Relaxed structures: HfTi4S10

Biaxial strain was applied to HfTi4S10 in the (001) plane. Positive strain is tensile. Indices refer to the conventional cell of the ordered crystal (C2/m). The atoms and the rest of the lattice relaxed, so that the only stress is the imposed one.

HfTi4S10 (C2/m), -1.6% biaxial strain in the (001) plane, relaxed in r2SCAN+rVV10:
{"group": "C2/m", "cell": {"a": 20.989, "b": 3.408, "c": 8.454, "beta": 103.54}, "sites": [["Hf", "2c", 0, 0, 0.5], ["S", "4i", 0.018, 0, 0.2144], ["S", "4i", 0.0891, 0.5, 0.5742], ["S", "4i", 0.1173, 0.5, 0.0194], ["S", "4i", 0.1845, 0, 0.3714], ["S", "4i", 0.2167, 0, 0.8238], ["Ti", "4i", 0.1015, 0.5, 0.2922], ["Ti", "4i", 0.2005, 0, 0.0977]]}

HfTi4S10 (C2/m), -1.6% biaxial strain in the (001) plane, relaxed in rVV10:
{"group": "C2/m", "cell": {"a": 21.095, "b": 3.441, "c": 8.493, "beta": 104.16}, "sites": [["Hf", "2c", 0, 0, 0.5], ["S", "4i", 0.0173, 0, 0.2123], ["S", "4i", 0.0899, 0.5, 0.5759], ["S", "4i", 0.1165, 0.5, 0.0173], ["S", "4i", 0.1853, 0, 0.3733], ["S", "4i", 0.2159, 0, 0.8221], ["Ti", "4i", 0.1015, 0.5, 0.2911], ["Ti", "4i", 0.2007, 0, 0.0982]]}

HfTi4S10 (C2/m), -0.8% biaxial strain in the (001) plane, relaxed in r2SCAN+rVV10:
{"group": "C2/m", "cell": {"a": 21.155, "b": 3.436, "c": 8.383, "beta": 103.44}, "sites": [["Hf", "2c", 0, 0, 0.5], ["S", "4i", 0.0191, 0, 0.2133], ["S", "4i", 0.088, 0.5, 0.5757], ["S", "4i", 0.1183, 0.5, 0.0184], ["S", "4i", 0.1836, 0, 0.3728], ["S", "4i", 0.2176, 0, 0.8226], ["Ti", "4i", 0.1016, 0.5, 0.2923], ["Ti", "4i", 0.2006, 0, 0.098]]}

HfTi4S10 (C2/m), -0.8% biaxial strain in the (001) plane, relaxed in rVV10:
{"group": "C2/m", "cell": {"a": 21.261, "b": 3.469, "c": 8.418, "beta": 104.11}, "sites": [["Hf", "2c", 0, 0, 0.5], ["S", "4i", 0.0184, 0, 0.2111], ["S", "4i", 0.0889, 0.5, 0.5775], ["S", "4i", 0.1176, 0.5, 0.0162], ["S", "4i", 0.1844, 0, 0.3749], ["S", "4i", 0.2168, 0, 0.8207], ["Ti", "4i", 0.1016, 0.5, 0.2914], ["Ti", "4i", 0.2008, 0, 0.0985]]}

HfTi4S10 (C2/m), +0.8% biaxial strain in the (001) plane, relaxed in r2SCAN+rVV10:
{"group": "C2/m", "cell": {"a": 21.493, "b": 3.491, "c": 8.272, "beta": 103.07}, "sites": [["Hf", "2c", 0, 0, 0.5], ["S", "4i", 0.0214, 0, 0.2119], ["S", "4i", 0.0859, 0.5, 0.5776], ["S", "4i", 0.1205, 0.5, 0.0174], ["S", "4i", 0.1818, 0, 0.3748], ["S", "4i", 0.2194, 0, 0.821], ["Ti", "4i", 0.1017, 0.5, 0.2926], ["Ti", "4i", 0.2008, 0, 0.0987]]}

HfTi4S10 (C2/m), +0.8% biaxial strain in the (001) plane, relaxed in rVV10:
{"group": "C2/m", "cell": {"a": 21.599, "b": 3.525, "c": 8.298, "beta": 103.85}, "sites": [["Hf", "2c", 0, 0, 0.5], ["S", "4i", 0.0206, 0, 0.2095], ["S", "4i", 0.0868, 0.5, 0.5797], ["S", "4i", 0.1197, 0.5, 0.0151], ["S", "4i", 0.1827, 0, 0.3773], ["S", "4i", 0.2185, 0, 0.8189], ["Ti", "4i", 0.1018, 0.5, 0.2916], ["Ti", "4i", 0.2011, 0, 0.0995]]}

HfTi4S10 (C2/m), +1.6% biaxial strain in the (001) plane, relaxed in r2SCAN+rVV10:
{"group": "C2/m", "cell": {"a": 21.661, "b": 3.519, "c": 8.227, "beta": 102.78}, "sites": [["Hf", "2c", 0, 0, 0.5], ["S", "4i", 0.0225, 0, 0.2116], ["S", "4i", 0.0847, 0.5, 0.5783], ["S", "4i", 0.1216, 0.5, 0.0174], ["S", "4i", 0.1809, 0, 0.3756], ["S", "4i", 0.2203, 0, 0.8206], ["Ti", "4i", 0.1018, 0.5, 0.2928], ["Ti", "4i", 0.2009, 0, 0.0991]]}

HfTi4S10 (C2/m), +1.6% biaxial strain in the (001) plane, relaxed in rVV10:
{"group": "C2/m", "cell": {"a": 21.767, "b": 3.553, "c": 8.247, "beta": 103.63}, "sites": [["Hf", "2c", 0, 0, 0.5], ["S", "4i", 0.0218, 0, 0.209], ["S", "4i", 0.0857, 0.5, 0.5805], ["S", "4i", 0.1208, 0.5, 0.0149], ["S", "4i", 0.1818, 0, 0.3782], ["S", "4i", 0.2194, 0, 0.8183], ["Ti", "4i", 0.1018, 0.5, 0.2916], ["Ti", "4i", 0.2012, 0, 0.1003]]}

HfTi4S10 (C2/m), +1.6% biaxial strain in the (001) plane, other dimensions held, relaxed in r2SCAN+rVV10:
{"group": "C2/m", "cell": {"a": 21.673, "b": 3.519, "c": 8.34, "beta": 103.41}, "sites": [["Hf", "2c", 0, 0, 0.5], ["S", "4i", 0.0219, 0, 0.2139], ["S", "4i", 0.0852, 0.5, 0.5754], ["S", "4i", 0.121, 0.5, 0.0195], ["S", "4i", 0.1812, 0, 0.3728], ["S", "4i", 0.2199, 0, 0.8231], ["Ti", "4i", 0.1016, 0.5, 0.2923], ["Ti", "4i", 0.2009, 0, 0.0991]]}

HfTi4S10 (C2/m), +1.6% biaxial strain in the (001) plane, other dimensions held, relaxed in rVV10:
{"group": "C2/m", "cell": {"a": 21.781, "b": 3.553, "c": 8.359, "beta": 104.22}, "sites": [["Hf", "2c", 0, 0, 0.5], ["S", "4i", 0.0211, 0, 0.2111], ["S", "4i", 0.0861, 0.5, 0.5776], ["S", "4i", 0.1203, 0.5, 0.017], ["S", "4i", 0.1821, 0, 0.3756], ["S", "4i", 0.219, 0, 0.8208], ["Ti", "4i", 0.1015, 0.5, 0.2907], ["Ti", "4i", 0.2013, 0, 0.1009]]}
